Relaxed structures: Ga5P2As3

In Ga5P2As3, every Ga atom was replaced by Al or In. Each began in the structure of Ga5P2As3, and the atoms and the lattice relaxed within its symmetry.

Ga5P2As3 (I-4m2), relaxed in LDA (Quantum ESPRESSO):
{"group": "I-4m2", "cell": {"a": 3.908, "c": 27.554}, "sites": [["As", "2d", 0, 0.5, 0.75], ["As", "4f", 0, 0.5, 0.1471], ["Ga", "2a", 0, 0, 0], ["Ga", "4e", 0, 0, 0.1985], ["Ga", "4e", 0, 0, 0.4045], ["P", "4f", 0, 0.5, 0.5478]]}

Al5P2As3 (I-4m2), relaxed in LDA (Quantum ESPRESSO):
{"group": "I-4m2", "cell": {"a": 3.93, "c": 27.716}, "sites": [["Al", "2b", 0, 0, 0.5], ["Al", "4e", 0, 0, 0.0956], ["Al", "4e", 0, 0, 0.3015], ["As", "2c", 0, 0.5, 0.25], ["As", "4f", 0, 0.5, 0.6471], ["P", "4f", 0, 0.5, 0.0478]]}

In5P2As3 (I-4m2), relaxed in LDA (Quantum ESPRESSO):
{"group": "I-4m2", "cell": {"a": 4.202, "c": 29.605}, "sites": [["As", "2d", 0, 0.5, 0.75], ["As", "4f", 0, 0.5, 0.1472], ["In", "2a", 0, 0, 0], ["In", "4e", 0, 0, 0.1985], ["In", "4e", 0, 0, 0.4042], ["P", "4f", 0, 0.5, 0.5479]]}

Al5P2As3 (I-4m2), held on the lattice of Ga5P2As3, relaxed in r2SCAN (VASP):
{"group": "I-4m2", "cell": {"a": 3.948, "c": 27.849}, "sites": [["Al", "2a", 0, 0, 0], ["Al", "4e", 0, 0, 0.1986], ["Al", "4e", 0, 0, 0.4042], ["As", "2d", 0, 0.5, 0.75], ["As", "4f", 0, 0.5, 0.1472], ["P", "4f", 0, 0.5, 0.5479]]}

Al5P2As3 (I-4m2), held on the lattice of Ga5P2As3, relaxed in PBEsol (VASP):
{"group": "I-4m2", "cell": {"a": 3.942, "c": 27.796}, "sites": [["Al", "2a", 0, 0, 0], ["Al", "4e", 0, 0, 0.1985], ["Al", "4e", 0, 0, 0.4045], ["As", "2d", 0, 0.5, 0.75], ["As", "4f", 0, 0.5, 0.147], ["P", "4f", 0, 0.5, 0.5477]]}

Al5P2As3 (I-4m2), held on the lattice of Ga5P2As3, relaxed in LDA (Quantum ESPRESSO):
{"group": "I-4m2", "cell": {"a": 3.908, "c": 27.555}, "sites": [["Al", "2b", 0, 0, 0.5], ["Al", "4e", 0, 0, 0.0956], ["Al", "4e", 0, 0, 0.3015], ["As", "2c", 0, 0.5, 0.25], ["As", "4f", 0, 0.5, 0.6471], ["P", "4f", 0, 0.5, 0.0478]]}
